Relaxed structures: Nb5V2CN6

The amount of P in Nb5V2CN6 was varied, by putting it in place of one N atom (site 2 of 6) in cells of 42 and 14 atoms. In each cell the atoms and the lattice relaxed.

Nb5V2CN6 (P3m1), relaxed in PBEsol (VASP):
{"group": "P3m1", "cell": {"a": 2.896, "c": 19.507}, "sites": [["C", "1b", "1/3", "2/3", 0.7122], ["N", "1b", "1/3", "2/3", 0.0067], ["N", "1b", "1/3", "2/3", 0.1534], ["N", "1b", "1/3", "2/3", 0.2856], ["N", "1b", "1/3", "2/3", 0.4176], ["N", "1b", "1/3", "2/3", 0.5634], ["N", "1b", "1/3", "2/3", 0.8611], ["Nb", "1c", "2/3", "1/3", 0.08], ["Nb", "1c", "2/3", "1/3", 0.4913], ["Nb", "1c", "2/3", "1/3", 0.639], ["Nb", "1c", "2/3", "1/3", 0.7853], ["Nb", "1c", "2/3", "1/3", 0.9329], ["V", "1c", "2/3", "1/3", 0.2197], ["V", "1c", "2/3", "1/3", 0.3517]]}

P substituting for N (site 2 of 6) in Nb5V2CN6 (P3m1), 5.56% P, relaxed in r2SCAN (VASP):
{"group": "P31m", "cell": {"a": 5.093, "c": 19.761}, "sites": [["C", "1a", 0, 0, 0.7114], ["C", "2b", "1/3", "2/3", 0.7114], ["N", "1a", 0, 0, 0.0036], ["N", "1a", 0, 0, 0.2921], ["N", "1a", 0, 0, 0.4202], ["N", "1a", 0, 0, 0.564], ["N", "1a", 0, 0, 0.8589], ["N", "2b", "1/3", "2/3", 0.0025], ["N", "2b", "1/3", "2/3", 0.1533], ["N", "2b", "1/3", "2/3", 0.2887], ["N", "2b", "1/3", "2/3", 0.4199], ["N", "2b", "1/3", "2/3", 0.564], ["N", "2b", "1/3", "2/3", 0.8589], ["Nb", "3c", 0, 0.3325, 0.93], ["Nb", "3c", 0, 0.3333, 0.6392], ["Nb", "3c", 0, 0.3334, 0.7835], ["Nb", "3c", 0, 0.3336, 0.4926], ["Nb", "3c", 0, 0.346, 0.0761], ["P", "1a", 0, 0, 0.1588], ["V", "3c", 0, 0.3301, 0.354], ["V", "3c", 0, 0.3678, 0.2225]]}

P substituting for N (site 2 of 6) in Nb5V2CN6 (P3m1), 5.56% P, relaxed in PBEsol (VASP):
{"group": "P31m", "cell": {"a": 5.056, "c": 19.634}, "sites": [["C", "1a", 0, 0, 0.7114], ["C", "2b", "1/3", "2/3", 0.7114], ["N", "1a", 0, 0, 0.0038], ["N", "1a", 0, 0, 0.2912], ["N", "1a", 0, 0, 0.4199], ["N", "1a", 0, 0, 0.564], ["N", "1a", 0, 0, 0.8589], ["N", "2b", "1/3", "2/3", 0.0023], ["N", "2b", "1/3", "2/3", 0.1533], ["N", "2b", "1/3", "2/3", 0.289], ["N", "2b", "1/3", "2/3", 0.4199], ["N", "2b", "1/3", "2/3", 0.564], ["N", "2b", "1/3", "2/3", 0.8589], ["Nb", "3c", 0, 0.3325, 0.93], ["Nb", "3c", 0, 0.3333, 0.6389], ["Nb", "3c", 0, 0.3334, 0.7838], ["Nb", "3c", 0, 0.3335, 0.4925], ["Nb", "3c", 0, 0.3466, 0.0761], ["P", "1a", 0, 0, 0.1588], ["V", "3c", 0, 0.3304, 0.3541], ["V", "3c", 0, 0.368, 0.2228]]}

P substituting for N (site 2 of 6) in Nb5V2CN6 (P3m1), 16.7% P, relaxed in r2SCAN (VASP):
14
Lattice="2.9569 0 0 -1.4785 2.5608 0 0 0 20.2681" pbc="T T T"
Nb 1.478 0.854 1.308
P 0 1.707 3.161
V 1.478 0.854 4.746
N 0 1.707 6.062
V 1.478 0.854 7.328
N 0 1.707 8.635
Nb 1.478 0.854 10.063
N 0 1.707 11.472
Nb 1.478 0.854 12.954
C 0 1.707 14.379
Nb 1.478 0.854 15.798
N 0 1.707 17.292
Nb 1.478 0.854 18.691
N 0 1.707 20.122

P substituting for N (site 2 of 6) in Nb5V2CN6 (P3m1), 16.7% P, relaxed in PBEsol (VASP):
14
Lattice="2.934 0 0 -1.467 2.5409 0 0 0 20.1608" pbc="T T T"
Nb 1.467 0.847 1.294
P 0 1.694 3.141
V 1.467 0.847 4.734
N 0 1.694 6.035
V 1.467 0.847 7.296
N 0 1.694 8.591
Nb 1.467 0.847 10.012
N 0 1.694 11.412
Nb 1.467 0.847 12.88
C 0 1.694 14.302
Nb 1.467 0.847 15.719
N 0 1.694 17.196
Nb 1.467 0.847 18.589
N 0 1.694 20.006
